Relaxed structures: SiC

In SiC, one Si atom in 16 (site 2 of 2) was replaced by Ni, Zn or Se. All runs used one cell of 32 atoms, in which the atoms and the lattice relaxed.

Ni substituting for Si (site 2 of 2) in SiC (P63mc), 1 in 16, spin-polarized, relaxed in r2SCAN (VASP):
{"group": "P3m1", "cell": {"a": 6.154, "c": 10.119}, "sites": [["C", "1a", 0, 0, 0.4454], ["C", "1b", "1/3", "2/3", 0.1875], ["C", "1b", "1/3", "2/3", 0.6874], ["C", "1c", "2/3", "1/3", 0.9359], ["C", "3d", 0.0001, 0.5001, 0.4387], ["C", "3d", 0.1669, 0.3338, 0.9376], ["C", "3d", 0.3339, 0.1669, 0.6878], ["C", "3d", 0.3444, 0.1722, 0.1841], ["Ni", "1a", 0, 0, 0.2508], ["Si", "1b", "1/3", "2/3", 0.0001], ["Si", "1b", "1/3", "2/3", 0.5008], ["Si", "1c", "2/3", "1/3", 0.7493], ["Si", "3d", 0.0032, 0.5016, 0.2523], ["Si", "3d", 0.1667, 0.3334, 0.7497], ["Si", "3d", 0.3328, 0.1664, 0.5002], ["Si", "3d", 0.3332, 0.1666, 0.9985]]}

Ni substituting for Si (site 2 of 2) in SiC (P63mc), 1 in 16, spin-polarized, relaxed in PBEsol (VASP) (doubtful):
{"group": "P3m1", "cell": {"a": 6.159, "c": 10.108}, "sites": [["C", "1a", 0, 0, 0.443], ["C", "1b", "1/3", "2/3", 0.1874], ["C", "1b", "1/3", "2/3", 0.6877], ["C", "1c", "2/3", "1/3", 0.9361], ["C", "3d", 0.0002, 0.5001, 0.439], ["C", "3d", 0.1669, 0.3338, 0.9378], ["C", "3d", 0.3333, 0.1667, 0.6874], ["C", "3d", 0.3423, 0.1711, 0.1854], ["Ni", "1a", 0, 0, 0.2488], ["Si", "1b", "1/3", "2/3", 0.0002], ["Si", "1b", "1/3", "2/3", 0.501], ["Si", "1c", "2/3", "1/3", 0.7489], ["Si", "3d", 0.0034, 0.5017, 0.2525], ["Si", "3d", 0.1667, 0.3334, 0.7498], ["Si", "3d", 0.3328, 0.1664, 0.9991], ["Si", "3d", 0.3331, 0.1665, 0.4994]]}

Zn substituting for Si (site 2 of 2) in SiC (P63mc), 1 in 16, spin-polarized, relaxed in r2SCAN (GPAW):
{"group": "P3m1", "cell": {"a": 6.179, "c": 10.188}, "sites": [["C", "1a", 0, 0, 0.451], ["C", "1b", "1/3", "2/3", 0.1875], ["C", "1b", "1/3", "2/3", 0.6872], ["C", "1c", "2/3", "1/3", 0.9331], ["C", "3d", 0.167, 0.334, 0.9376], ["C", "3d", 0.3347, 0.1673, 0.6885], ["C", "3d", 0.3571, 0.1786, 0.1805], ["C", "3d", 0.5001, 0.0003, 0.4386], ["Si", "1b", "1/3", "2/3", 0.0001], ["Si", "1b", "1/3", "2/3", 0.5004], ["Si", "1c", "2/3", "1/3", 0.7489], ["Si", "3d", 0.0021, 0.5011, 0.2523], ["Si", "3d", 0.1667, 0.3334, 0.7497], ["Si", "3d", 0.3317, 0.1658, 0.5017], ["Si", "3d", 0.3354, 0.1677, 0.9975], ["Zn", "1a", 0, 0, 0.2563]]}

Zn substituting for Si (site 2 of 2) in SiC (P63mc), 1 in 16, spin-polarized, relaxed in PBEsol (VASP) (doubtful):
{"group": "P3m1", "cell": {"a": 6.174, "c": 10.152}, "sites": [["C", "1a", 0, 0, 0.4516], ["C", "1b", "1/3", "2/3", 0.1876], ["C", "1b", "1/3", "2/3", 0.687], ["C", "1c", "2/3", "1/3", 0.9342], ["C", "3d", 0.167, 0.334, 0.9376], ["C", "3d", 0.3346, 0.1673, 0.6887], ["C", "3d", 0.3541, 0.177, 0.1815], ["C", "3d", 0.5002, 0.0005, 0.4386], ["Si", "1b", "1/3", "2/3", 0.0002], ["Si", "1b", "1/3", "2/3", 0.4998], ["Si", "1c", "2/3", "1/3", 0.7489], ["Si", "3d", 0.0013, 0.5006, 0.2514], ["Si", "3d", 0.1668, 0.3336, 0.7496], ["Si", "3d", 0.3324, 0.1662, 0.5011], ["Si", "3d", 0.3347, 0.1673, 0.9981], ["Zn", "1a", 0, 0, 0.255]]}

Se substituting for Si (site 2 of 2) in SiC (P63mc), 1 in 16, relaxed in r2SCAN (VASP):
{"group": "P3m1", "cell": {"a": 6.189, "c": 10.249}, "sites": [["C", "1a", 0, 0, 0.4729], ["C", "1b", "1/3", "2/3", 0.1876], ["C", "1b", "1/3", "2/3", 0.6861], ["C", "1c", "2/3", "1/3", 0.9333], ["C", "3d", 0.1671, 0.3342, 0.9371], ["C", "3d", 0.3377, 0.1689, 0.691], ["C", "3d", 0.359, 0.1795, 0.1775], ["C", "3d", 0.5007, 0.0014, 0.4381], ["Se", "1a", 0, 0, 0.24], ["Si", "1b", "1/3", "2/3", 0.4996], ["Si", "1b", "1/3", "2/3", 0.9996], ["Si", "1c", "2/3", "1/3", 0.7518], ["Si", "3d", 0.0004, 0.5002, 0.2514], ["Si", "3d", 0.1668, 0.3337, 0.7496], ["Si", "3d", 0.334, 0.167, 0.5057], ["Si", "3d", 0.3372, 0.1686, 0.9939]]}

Se substituting for Si (site 2 of 2) in SiC (P63mc), 1 in 16, relaxed in PBEsol (VASP):
{"group": "P3m1", "cell": {"a": 6.205, "c": 10.165}, "sites": [["C", "1a", 0, 0, 0.4567], ["C", "1b", "1/3", "2/3", 0.1877], ["C", "1b", "1/3", "2/3", 0.6873], ["C", "1c", "2/3", "1/3", 0.9332], ["C", "3d", 0.1668, 0.3336, 0.938], ["C", "3d", 0.3345, 0.1673, 0.6889], ["C", "3d", 0.3608, 0.1804, 0.1813], ["C", "3d", 0.5002, 0.0003, 0.4384], ["Se", "1a", 0, 0, 0.2476], ["Si", "1b", "1/3", "2/3", 0.0003], ["Si", "1b", "1/3", "2/3", 0.5006], ["Si", "1c", "2/3", "1/3", 0.7494], ["Si", "3d", 0.0016, 0.5008, 0.2512], ["Si", "3d", 0.1668, 0.3336, 0.7501], ["Si", "3d", 0.3366, 0.1683, 0.9958], ["Si", "3d", 0.3373, 0.1686, 0.5034]]}
